Relaxed structures: TaW5

Films of TaW5 with (100) faces were cut to different thicknesses. Each has the bulk's composition, and bare surfaces. Indices refer to the conventional cell of the ordered crystal (P2/m). On the cubic axes of the simpler crystal in which Ta and W aren't told apart, (100) is of the type {111}. The in-plane lattice was held at the bulk's, and all atoms relaxed.

TaW5 (P2/m), relaxed in LDA (VASP):
{"group": "P2/m", "cell": {"a": 2.737, "b": 4.466, "c": 7.733, "beta": 90.07}, "sites": [["Ta", "1a", 0, 0, 0], ["W", "1f", 0, 0.5, 0.5], ["W", "2m", 0.3381, 0, 0.3359], ["W", "2n", 0.3349, 0.5, 0.8306]]}

The (100) surface of TaW5 (P2/m), 5.5 Å film, relaxed in LDA (VASP):
12
Lattice="4.4656 0 0 0 7.7326 0 0 0 17.587" pbc="T T F"
W 0 2.665 6.841
W 2.233 6.376 6.847
Ta 0 0.027 7.439
W 2.233 3.851 7.538
W 2.233 1.282 8.246
W 0 5.169 8.218
W 2.233 6.461 9.341
W 0 2.573 9.369
W 2.233 3.891 10.049
Ta 0 7.715 10.148
W 2.233 1.366 10.74
W 0 5.078 10.746

The (100) surface of TaW5 (P2/m), 8.2 Å film, relaxed in LDA (VASP):
18
Lattice="4.4656 0 0 0 7.7326 0 0 0 20.3236" pbc="T T F"
W 0 2.673 6.797
W 2.233 6.366 6.805
Ta 0 0.03 7.416
W 2.233 3.854 7.531
W 2.233 1.284 8.23
W 0 5.182 8.214
W 0 2.599 9.27
W 2.233 6.437 9.273
Ta 0 0.007 10.162
W 2.233 3.873 10.162
W 2.233 1.309 11.051
W 0 5.147 11.054
W 0 2.564 12.11
W 2.233 6.462 12.094
W 2.233 3.892 12.793
Ta 0 7.716 12.908
W 2.233 1.379 13.519
W 0 5.072 13.526

The (100) surface of TaW5 (P2/m), 10.9 Å film, relaxed in LDA (VASP):
24
Lattice="4.4656 0 0 0 7.7326 0 0 0 23.0601" pbc="T T F"
W 0 2.668 6.765
W 2.233 6.362 6.764
Ta 0 0.022 7.412
W 2.233 3.854 7.528
W 2.233 1.281 8.257
W 0 5.176 8.255
W 0 2.6 9.25
W 2.233 6.434 9.254
Ta 0 0.01 10.131
W 2.233 3.873 10.142
W 2.233 1.314 11.068
W 0 5.145 11.075
W 0 2.604 11.985
W 2.233 6.435 11.992
Ta 0 0.007 12.929
W 2.233 3.876 12.918
W 2.233 1.315 13.806
W 0 5.149 13.81
W 0 2.573 14.806
W 2.233 6.468 14.803
W 2.233 3.895 15.532
Ta 0 7.727 15.648
W 2.233 1.387 16.296
W 0 5.081 16.295
